Relaxed structures: KCuCl2

Biaxial strain was applied to KCuCl2 in the (001) plane. Positive strain is tensile. Indices refer to the conventional cell of the ordered crystal (I-42d). The atoms and the rest of the lattice relaxed, so that the only stress is the imposed one.

KCuCl2 (I-42d), relaxed in r2SCAN (our DFT code):
{"group": "I-42d", "cell": {"a": 7.116, "c": 7.574}, "sites": [["Cl", "8d", 0.1646, 0.25, 0.625], ["Cu", "4b", 0, 0, 0.5], ["K", "4a", 0, 0, 0]]}

KCuCl2 (I-42d), relaxed in r2SCAN+D4 (our DFT code):
{"group": "I-42d", "cell": {"a": 7.1, "c": 7.461}, "sites": [["Cl", "8d", 0.1659, 0.25, 0.625], ["Cu", "4b", 0, 0, 0.5], ["K", "4a", 0, 0, 0]]}

KCuCl2 (I-42d), -1.5% biaxial strain in the (001) plane, relaxed in r2SCAN (our DFT code):
{"group": "I-42d", "cell": {"a": 7.009, "c": 7.776}, "sites": [["Cl", "8d", 0.1668, 0.25, 0.625], ["Cu", "4b", 0, 0, 0.5], ["K", "4a", 0, 0, 0]]}

KCuCl2 (I-42d), -1.5% biaxial strain in the (001) plane, relaxed in PBEsol (our DFT code):
{"group": "I-42d", "cell": {"a": 6.927, "c": 7.782}, "sites": [["Cl", "8d", 0.1646, 0.25, 0.625], ["Cu", "4b", 0, 0, 0.5], ["K", "4a", 0, 0, 0]]}

KCuCl2 (I-42d), -1.5% biaxial strain in the (001) plane, relaxed in MS1 (VASP):
{"group": "I-42d", "cell": {"a": 7.037, "c": 8.031}, "sites": [["Cl", "8d", 0.1642, 0.25, 0.625], ["Cu", "4b", 0, 0, 0.5], ["K", "4a", 0, 0, 0]]}

KCuCl2 (I-42d), -1.5% biaxial strain in the (001) plane, relaxed in r2SCAN+D4 (our DFT code):
{"group": "I-42d", "cell": {"a": 6.994, "c": 7.647}, "sites": [["Cl", "8d", 0.1681, 0.25, 0.625], ["Cu", "4b", 0, 0, 0.5], ["K", "4a", 0, 0, 0]]}

KCuCl2 (I-42d), -0.75% biaxial strain in the (001) plane, relaxed in r2SCAN (our DFT code):
{"group": "I-42d", "cell": {"a": 7.063, "c": 7.669}, "sites": [["Cl", "8d", 0.1658, 0.25, 0.625], ["Cu", "4b", 0, 0, 0.5], ["K", "4a", 0, 0, 0]]}

KCuCl2 (I-42d), -0.75% biaxial strain in the (001) plane, relaxed in PBEsol (our DFT code):
{"group": "I-42d", "cell": {"a": 6.98, "c": 7.659}, "sites": [["Cl", "8d", 0.1637, 0.25, 0.625], ["Cu", "4b", 0, 0, 0.5], ["K", "4a", 0, 0, 0]]}

KCuCl2 (I-42d), -0.75% biaxial strain in the (001) plane, relaxed in MS1 (VASP):
{"group": "I-42d", "cell": {"a": 7.09, "c": 7.887}, "sites": [["Cl", "8d", 0.1635, 0.25, 0.625], ["Cu", "4b", 0, 0, 0.5], ["K", "4a", 0, 0, 0]]}

KCuCl2 (I-42d), -0.75% biaxial strain in the (001) plane, relaxed in r2SCAN+D4 (our DFT code):
{"group": "I-42d", "cell": {"a": 7.047, "c": 7.548}, "sites": [["Cl", "8d", 0.1671, 0.25, 0.625], ["Cu", "4b", 0, 0, 0.5], ["K", "4a", 0, 0, 0]]}

KCuCl2 (I-42d), +0.75% biaxial strain in the (001) plane, relaxed in r2SCAN (our DFT code):
{"group": "I-42d", "cell": {"a": 7.169, "c": 7.491}, "sites": [["Cl", "8d", 0.1632, 0.25, 0.625], ["Cu", "4b", 0, 0, 0.5], ["K", "4a", 0, 0, 0]]}

KCuCl2 (I-42d), +0.75% biaxial strain in the (001) plane, relaxed in PBEsol (our DFT code):
{"group": "I-42d", "cell": {"a": 7.085, "c": 7.463}, "sites": [["Cl", "8d", 0.161, 0.25, 0.625], ["Cu", "4b", 0, 0, 0.5], ["K", "4a", 0, 0, 0]]}

KCuCl2 (I-42d), +0.75% biaxial strain in the (001) plane, relaxed in MS1 (VASP):
{"group": "I-42d", "cell": {"a": 7.197, "c": 7.672}, "sites": [["Cl", "8d", 0.1613, 0.25, 0.625], ["Cu", "4b", 0, 0, 0.5], ["K", "4a", 0, 0, 0]]}

KCuCl2 (I-42d), +0.75% biaxial strain in the (001) plane, relaxed in r2SCAN+D4 (our DFT code):
{"group": "I-42d", "cell": {"a": 7.154, "c": 7.384}, "sites": [["Cl", "8d", 0.1645, 0.25, 0.625], ["Cu", "4b", 0, 0, 0.5], ["K", "4a", 0, 0, 0]]}

KCuCl2 (I-42d), +1.5% biaxial strain in the (001) plane, relaxed in r2SCAN (our DFT code):
{"group": "I-42d", "cell": {"a": 7.223, "c": 7.417}, "sites": [["Cl", "8d", 0.1617, 0.25, 0.625], ["Cu", "4b", 0, 0, 0.5], ["K", "4a", 0, 0, 0]]}

KCuCl2 (I-42d), +1.5% biaxial strain in the (001) plane, relaxed in PBEsol (our DFT code):
{"group": "I-42d", "cell": {"a": 7.138, "c": 7.382}, "sites": [["Cl", "8d", 0.1594, 0.25, 0.625], ["Cu", "4b", 0, 0, 0.5], ["K", "4a", 0, 0, 0]]}

KCuCl2 (I-42d), +1.5% biaxial strain in the (001) plane, relaxed in MS1 (VASP):
{"group": "I-42d", "cell": {"a": 7.251, "c": 7.571}, "sites": [["Cl", "8d", 0.16, 0.25, 0.625], ["Cu", "4b", 0, 0, 0.5], ["K", "4a", 0, 0, 0]]}

KCuCl2 (I-42d), +1.5% biaxial strain in the (001) plane, relaxed in r2SCAN+D4 (our DFT code):
{"group": "I-42d", "cell": {"a": 7.207, "c": 7.315}, "sites": [["Cl", "8d", 0.1629, 0.25, 0.625], ["Cu", "4b", 0, 0, 0.5], ["K", "4a", 0, 0, 0]]}

KCuCl2 (I-42d), +1.5% biaxial strain in the (001) plane, other dimensions held, relaxed in r2SCAN (our DFT code):
{"group": "I-42d", "cell": {"a": 7.223, "c": 7.574}, "sites": [["Cl", "8d", 0.1609, 0.25, 0.625], ["Cu", "4b", 0, 0, 0.5], ["K", "4a", 0, 0, 0]]}

KCuCl2 (I-42d), +1.5% biaxial strain in the (001) plane, other dimensions held, relaxed in PBEsol (our DFT code):
{"group": "I-42d", "cell": {"a": 7.138, "c": 7.554}, "sites": [["Cl", "8d", 0.1583, 0.25, 0.625], ["Cu", "4b", 0, 0, 0.5], ["K", "4a", 0, 0, 0]]}

KCuCl2 (I-42d), +1.5% biaxial strain in the (001) plane, other dimensions held, relaxed in MS1 (VASP):
{"group": "I-42d", "cell": {"a": 7.251, "c": 7.779}, "sites": [["Cl", "8d", 0.159, 0.25, 0.625], ["Cu", "4b", 0, 0, 0.5], ["K", "4a", 0, 0, 0]]}

KCuCl2 (I-42d), +1.5% biaxial strain in the (001) plane, other dimensions held, relaxed in r2SCAN+D4 (our DFT code):
{"group": "I-42d", "cell": {"a": 7.207, "c": 7.461}, "sites": [["Cl", "8d", 0.1622, 0.25, 0.625], ["Cu", "4b", 0, 0, 0.5], ["K", "4a", 0, 0, 0]]}
